Relaxed structures: MgAg2Zn

In MgAg2Zn, a fraction x of the Ag atoms was replaced by Pd. Every composition used one cell of 8 atoms with 4 of these sites, and the atoms and the lattice relaxed.

MgAg2Zn (P4/mmm), relaxed in PBEsol (our DFT code):
{"group": "P4/mmm", "cell": {"a": 4.331, "c": 3.47}, "sites": [["Ag", "2e", 0, 0.5, 0.5], ["Mg", "1a", 0, 0, 0], ["Zn", "1c", 0.5, 0.5, 0]]}

MgAg2Zn (P4/mmm), relaxed in SG4 (VASP):
{"group": "P4/mmm", "cell": {"a": 4.335, "c": 3.469}, "sites": [["Ag", "2e", 0, 0.5, 0.5], ["Mg", "1a", 0, 0, 0], ["Zn", "1c", 0.5, 0.5, 0]]}

MgAg2Zn (P4/mmm), relaxed in LDA (VASP):
{"group": "P4/mmm", "cell": {"a": 4.271, "c": 3.433}, "sites": [["Ag", "2e", 0, 0.5, 0.5], ["Mg", "1a", 0, 0, 0], ["Zn", "1c", 0.5, 0.5, 0]]}

MgAg2Zn (P4/mmm), relaxed in r2SCAN (our DFT code):
{"group": "P4/mmm", "cell": {"a": 4.369, "c": 3.485}, "sites": [["Ag", "2e", 0, 0.5, 0.5], ["Mg", "1a", 0, 0, 0], ["Zn", "1c", 0.5, 0.5, 0]]}

MgAg2Zn (P4/mmm), relaxed in HSE06 (our DFT code):
{"group": "P4/mmm", "cell": {"a": 4.405, "c": 3.533}, "sites": [["Ag", "2e", 0, 0.5, 0.5], ["Mg", "1a", 0, 0, 0], ["Zn", "1c", 0.5, 0.5, 0]]}

MgAg2Zn (P4/mmm), relaxed in HSEsol+SOC (our DFT code):
{"group": "P4/mmm", "cell": {"a": 4.343, "c": 3.486}, "sites": [["Ag", "2e", 0, 0.5, 0.5], ["Mg", "1a", 0, 0, 0], ["Zn", "1c", 0.5, 0.5, 0]]}

MgAg2Zn (P4/mmm), relaxed in WC (SIESTA):
{"group": "P4/mmm", "cell": {"a": 4.355, "c": 3.442}, "sites": [["Ag", "2e", 0, 0.5, 0.5], ["Mg", "1a", 0, 0, 0], ["Zn", "1c", 0.5, 0.5, 0]]}

Mg2Ag3PdZn2 (Fmmm), relaxed in SG4 (VASP):
{"group": "Fmmm", "cell": {"a": 7.156, "b": 8.403, "c": 8.419}, "sites": [["Ag", "4b", 0, 0, 0.5], ["Ag", "8c", 0, 0.25, 0.25], ["Mg", "8e", 0.25, 0.25, 0], ["Pd", "4a", 0, 0, 0], ["Zn", "8d", 0.25, 0, 0.25]]}

Mg2Ag3PdZn2 (Fmmm), relaxed in r2SCAN (our DFT code):
{"group": "Fmmm", "cell": {"a": 7.14, "b": 8.479, "c": 8.517}, "sites": [["Ag", "4b", 0, 0, 0.5], ["Ag", "8c", 0, 0.25, 0.25], ["Mg", "8e", 0.25, 0.25, 0], ["Pd", "4a", 0, 0, 0], ["Zn", "8d", 0.25, 0, 0.25]]}

Mg2Ag3PdZn2 (Fmmm), relaxed in HSE06 (our DFT code):
{"group": "Fmmm", "cell": {"a": 7.227, "b": 8.535, "c": 8.575}, "sites": [["Ag", "4b", 0, 0, 0.5], ["Ag", "8c", 0, 0.25, 0.25], ["Mg", "8e", 0.25, 0.25, 0], ["Pd", "4a", 0, 0, 0], ["Zn", "8d", 0.25, 0, 0.25]]}

MgAgPdZn (Pmmm), relaxed in PBEsol (our DFT code):
{"group": "Pmmm", "cell": {"a": 3.58, "b": 4.129, "c": 4.148}, "sites": [["Ag", "1f", 0.5, 0.5, 0], ["Mg", "1a", 0, 0, 0], ["Pd", "1d", 0.5, 0, 0.5], ["Zn", "1g", 0, 0.5, 0.5]]}

MgAgPdZn (Pmmm), relaxed in SG4 (VASP):
{"group": "Pmmm", "cell": {"a": 3.578, "b": 4.134, "c": 4.152}, "sites": [["Ag", "1f", 0.5, 0.5, 0], ["Mg", "1a", 0, 0, 0], ["Pd", "1d", 0.5, 0, 0.5], ["Zn", "1g", 0, 0.5, 0.5]]}

MgAgPdZn (Pmmm), relaxed in LDA (VASP):
{"group": "Pmmm", "cell": {"a": 3.562, "b": 4.069, "c": 4.089}, "sites": [["Ag", "1f", 0.5, 0.5, 0], ["Mg", "1a", 0, 0, 0], ["Pd", "1d", 0.5, 0, 0.5], ["Zn", "1g", 0, 0.5, 0.5]]}

MgAgPdZn (Pmmm), relaxed in r2SCAN (our DFT code):
{"group": "Pmmm", "cell": {"a": 3.453, "b": 4.25, "c": 4.252}, "sites": [["Ag", "1d", 0.5, 0, 0.5], ["Mg", "1a", 0, 0, 0], ["Pd", "1f", 0.5, 0.5, 0], ["Zn", "1g", 0, 0.5, 0.5]]}

MgAgPdZn (Pmmm), relaxed in HSE06 (our DFT code) (doubtful: it relaxed to a cell whose proportions differ from the given one's by over 8%):
{"group": "Pmmm", "cell": {"a": 3.349, "b": 4.362, "c": 4.367}, "sites": [["Ag", "1f", 0.5, 0.5, 0], ["Mg", "1a", 0, 0, 0], ["Pd", "1d", 0.5, 0, 0.5], ["Zn", "1g", 0, 0.5, 0.5]]}

MgAgPdZn (Pmmm), relaxed in HSEsol+SOC (our DFT code) (doubtful: it relaxed to a cell whose proportions differ from the given one's by over 8%):
{"group": "Pmmm", "cell": {"a": 3.303, "b": 4.312, "c": 4.313}, "sites": [["Ag", "1d", 0.5, 0, 0.5], ["Mg", "1a", 0, 0, 0], ["Pd", "1f", 0.5, 0.5, 0], ["Zn", "1g", 0, 0.5, 0.5]]}

MgAgPdZn (Pmmm), relaxed in WC (SIESTA):
{"group": "Pmmm", "cell": {"a": 3.449, "b": 4.222, "c": 4.239}, "sites": [["Ag", "1d", 0.5, 0, 0.5], ["Mg", "1a", 0, 0, 0], ["Pd", "1f", 0.5, 0.5, 0], ["Zn", "1g", 0, 0.5, 0.5]]}

Mg2AgPd3Zn2 (Fmmm), relaxed in SG4 (VASP):
{"group": "Fmmm", "cell": {"a": 7.067, "b": 8.194, "c": 8.223}, "sites": [["Ag", "4b", 0, 0, 0.5], ["Mg", "8e", 0.25, 0.25, 0], ["Pd", "4a", 0, 0, 0], ["Pd", "8c", 0, 0.25, 0.25], ["Zn", "8d", 0.25, 0, 0.25]]}

Mg2AgPd3Zn2 (Fmmm), relaxed in r2SCAN (our DFT code) (doubtful: it relaxed to a cell whose proportions differ from the given one's by over 8%):
{"group": "Fmmm", "cell": {"a": 6.697, "b": 8.486, "c": 8.508}, "sites": [["Ag", "4a", 0, 0, 0], ["Mg", "8d", 0.25, 0, 0.25], ["Pd", "4b", 0, 0, 0.5], ["Pd", "8c", 0, 0.25, 0.25], ["Zn", "8e", 0.25, 0.25, 0]]}

Mg2AgPd3Zn2 (Fmmm), relaxed in HSE06 (our DFT code) (doubtful: it relaxed to a cell whose proportions differ from the given one's by over 8%):
{"group": "Fmmm", "cell": {"a": 6.784, "b": 8.496, "c": 8.541}, "sites": [["Ag", "4a", 0, 0, 0], ["Mg", "8d", 0.25, 0, 0.25], ["Pd", "4b", 0, 0, 0.5], ["Pd", "8c", 0, 0.25, 0.25], ["Zn", "8e", 0.25, 0.25, 0]]}

MgPd2Zn (P4/mmm), relaxed in PBEsol (our DFT code):
{"group": "P4/mmm", "cell": {"a": 4.105, "c": 3.429}, "sites": [["Mg", "1a", 0, 0, 0], ["Pd", "2e", 0, 0.5, 0.5], ["Zn", "1c", 0.5, 0.5, 0]]}

MgPd2Zn (P4/mmm), relaxed in SG4 (VASP):
{"group": "P4/mmm", "cell": {"a": 4.109, "c": 3.428}, "sites": [["Mg", "1a", 0, 0, 0], ["Pd", "2e", 0, 0.5, 0.5], ["Zn", "1c", 0.5, 0.5, 0]]}

MgPd2Zn (P4/mmm), relaxed in r2SCAN (our DFT code):
{"group": "P4/mmm", "cell": {"a": 4.135, "c": 3.427}, "sites": [["Mg", "1a", 0, 0, 0], ["Pd", "2e", 0, 0.5, 0.5], ["Zn", "1c", 0.5, 0.5, 0]]}

MgPd2Zn (P4/mmm), relaxed in HSE06 (our DFT code):
{"group": "P4/mmm", "cell": {"a": 4.163, "c": 3.428}, "sites": [["Mg", "1a", 0, 0, 0], ["Pd", "2e", 0, 0.5, 0.5], ["Zn", "1c", 0.5, 0.5, 0]]}

MgPd2Zn (P4/mmm), relaxed in HSEsol+SOC (our DFT code):
{"group": "P4/mmm", "cell": {"a": 4.118, "c": 3.391}, "sites": [["Mg", "1a", 0, 0, 0], ["Pd", "2e", 0, 0.5, 0.5], ["Zn", "1c", 0.5, 0.5, 0]]}
